Relaxed structures: SiO2

In SiO2, every Si atom was replaced by C, Ge or Sn. Each began in the structure of SiO2, and the atoms and the lattice relaxed within its symmetry.

CO2 (C2221), unstable to distortion according to a learned potential, relaxed in r2SCAN:
{"group": "C222_1", "cell": {"a": 3.881, "b": 7.147, "c": 6.775}, "sites": [["C", "8c", 0.1143, 0.3387, 0.4365], ["O", "4a", 0.2144, 0, 0], ["O", "4b", 0, 0.3807, 0.25], ["O", "8c", 0.1469, 0.3041, 0.9262]]}

GeO2 (C2221), unstable to distortion according to a learned potential, relaxed in r2SCAN:
{"group": "C222_1", "cell": {"a": 5.016, "b": 9.029, "c": 8.576}, "sites": [["Ge", "8c", 0.1167, 0.3378, 0.4367], ["O", "4a", 0.2282, 0, 0], ["O", "4b", 0, 0.3626, 0.25], ["O", "8c", 0.144, 0.3019, 0.9338]]}
